Tetragonal La4Ag3Sn from first principles

The starting structure is a calculated one from the Alexandria database (agm005936909).

Method
We optimised the atoms and lattice with plane-wave r2SCAN in our DFT code, keeping the symmetry. We then ran the hybrid HSE06 (our DFT code) on the result. For comparison we relaxed it with PBEsol (our DFT code) and the machine-learned potential PET-OMat-S.

Computing times, on virtual CPUs of a shared AMD EPYC server
Method | k-points | One run
r2SCAN (our DFT code) | 7×7×7 | 64 s on 1 CPU
r2SCAN (VASP) | 7×7×7 | not given
PBEsol (our DFT code) | 7×7×7 | 50 s on 1 CPU
r2SCAN+SOC (our DFT code) | 7×7×7 | 66 s on 2 CPUs
HSE06 (our DFT code) | 7×7×7 | 44 s on 12 CPUs
PET-OMat-S | n/a | under 1 s on 1 CPU
One run is the wall time to compute the 8-atom cell from scratch, at fixed geometry with those k-points, plus any analysis of its bands, orbitals and charges, which differs between methods.

HSE06 tends to make a metal's bands too wide and its moments too large, so a GGA is often nearer to measurement. The density of states is a broadened average over interpolated bands, and can be 20% or more from the value at the Fermi level itself.

Structure
Tetragonal, I4/mmm (No. 139), with a = 5.453 Å, c = 15.470 Å
Ag 2a (0, 0, 0), 4e (0, 0, 0.2459)
Sn 2b (0, 0, 1/2)
La 8g (0, 1/2, 0.1270)

Stability
At 0 K, PBEsol finds no imaginary vibration at the zone centre, though PET-OMat-S finds a vibration that is very soft or unstable.

Properties
Formation energy (eV/atom): r2SCAN gives −0.420, PBEsol gives −0.371, PET-OMat-S gives −0.410
Volume per atom (Å³): r2SCAN gives 28.75, PBEsol gives 27.30, PET-OMat-S gives 28.86
Bulk modulus (GPa): PBEsol gives 57, PET-OMat-S gives 48
Density of states at E_F (states/eV per atom): r2SCAN gives 1.02, HSE06 gives 0.83, PBEsol gives 1.14
Shear modulus (GPa): PBEsol gives 13, PET-OMat-S gives 16
Debye temperature from elasticity (K): PBEsol gives 147, PET-OMat-S gives 161
Highest phonon at Γ (cm⁻¹): PBEsol gives 133, PET-OMat-S gives 126

It has no band gap in r2SCAN, and the states at the Fermi level are mainly La d. It has none in HSE06 either.